Relaxed structures: MgCoF4

The amount of O in strained MgCoF4 was varied, by putting it in place of one F atom (next to 1 Co and 2 Mg) in cells of 48, 24 and 12 atoms. In each cell the atoms and the lattice normal to the strained plane relaxed.

MgCoF4 (Cmmm), under +1% of biaxial strain in the (001) plane ({001} on the underlying tetragonal axes), spin-polarized, relaxed in PBEsol:
{"group": "Cmmm", "cell": {"a": 6.627, "b": 6.656, "c": 3.096}, "sites": [["Co", "2c", 0, 0.5, 0.5], ["F", "4h", 0.194, 0, 0.5], ["F", "4i", 0, 0.3009, 0], ["Mg", "2a", 0, 0, 0]]}

O substituting for F (next to 1 Co and 2 Mg) in MgCoF4 (Cmmm), under +1% of biaxial strain in the (001) plane ({001} on the underlying tetragonal axes), 6.25% O, spin-polarized, relaxed in PBEsol:
{"group": "Imm2", "cell": {"a": 6.656, "b": 12.332, "c": 6.627}, "sites": [["Co", "2a", 0, 0, 0.5023], ["Co", "2b", 0, 0.5, 0.4657], ["Co", "4d", 0, 0.2506, 0.5012], ["F", "2a", 0, 0, 0.1969], ["F", "2a", 0, 0, 0.808], ["F", "2b", 0, 0.5, 0.7915], ["F", "4d", 0, 0.249, 0.8071], ["F", "4d", 0, 0.2512, 0.1956], ["F", "8e", 0.197, 0.1257, 0.4975], ["F", "8e", 0.1981, 0.3753, 0.508], ["Mg", "4d", 0, 0.1254, 0.0041], ["Mg", "4d", 0, 0.3781, 0.9971], ["O", "2b", 0, 0.5, 0.2034]]}

O substituting for F (next to 1 Co and 2 Mg) in MgCoF4 (Cmmm), under +1% of biaxial strain in the (001) plane ({001} on the underlying tetragonal axes), 12.5% O, spin-polarized, relaxed in PBEsol:
12
Lattice="-0.0219 4.6962 -3.0752 -4.6962 -0.0016 3.0752 -0.0219 4.6962 3.0752" pbc="T T T"
F -0.945 3.768 -1.538
F -1.486 6.091 -0.006
Co -2.202 2.506 1.538
O -0.981 3.732 1.538
F -3.82 5.597 1.538
Co -2.392 7.032 1.538
F -3.316 3.238 3.069
Mg -4.717 4.696 3.1
F -1.486 6.091 3.082
F -3.338 7.934 3.082
F -3.759 5.658 4.613
Mg -4.717 4.696 6.126
